RuRhCo2 (P3m1)

The starting structure is that of Co (P6_3/mmc), with 1/4 of the Co replaced by Rh and 1/4 of the Co replaced by Ru in one ordered arrangement.

Method
PBE: plane-wave DFT (VASP), gave the structure
MACE-MPA-0: machine-learned potential, relaxed for itself
r2SCAN: meta-GGA DFT (VASP), at the PBE geometry

Computing times, on virtual CPUs of a shared server
Method | k-points | One run
PBE (VASP) | 16×16×4 | 1.9 min on 2 CPUs
r2SCAN (VASP) | 16×16×4 | 7.8 min on 2 CPUs
MACE-MPA-0 | n/a | under 1 s on 1 CPU
One run is the wall time to compute the 4-atom cell from scratch, at fixed geometry with those k-points, plus any analysis of its bands, orbitals and charges, which differs between methods.

The plasma energy is the unscreened one, from the bands' slopes on the Fermi surface, which was sampled on a fine grid of its own, and not on the k-mesh. It is not the plasmon's energy, which is shifted by transitions between bands. Among metals that have been measured, Drude fits to optical data mostly come within 10% of such values for simple and noble metals. They are up to about 40% lower for transition metals and their compounds, and lower still for strongly correlated ones. The mean over directions is a root mean square. The spins were started parallel, and another order may lie lower.

Properties
Property | PBE | MACE-MPA-0 | r2SCAN
Formation energy (eV/atom) | 0.086 | 0.098 | n/a
Spin moment per atom (μB) | 0.78 | n/a | 0.92
Volume per atom (Å³) | 12.55 | 12.71 | n/a
Drude plasma energy (mean over directions), in eV | 6.01 | n/a | n/a

It has no band gap in PBE, and the states at the Fermi level are mainly Co d, Rh d and Ru d.

Stability
At 0 K, MACE-MPA-0 finds no imaginary vibration in a supercell of 64 atoms. In PBE it is unstable against its elements.

Structure
The crystal is trigonal (P3m1). Its primitive cell in fractional coordinates:
a, b, c = 2.648, 2.648, 8.264 Å; α, β, γ = 90°, 90°, 120°
Co 0.6667 0.3333 0.3863
Co 0.3333 0.6667 0.6176
Ru 0.6667 0.3333 0.8647
Rh 0.3333 0.6667 0.1314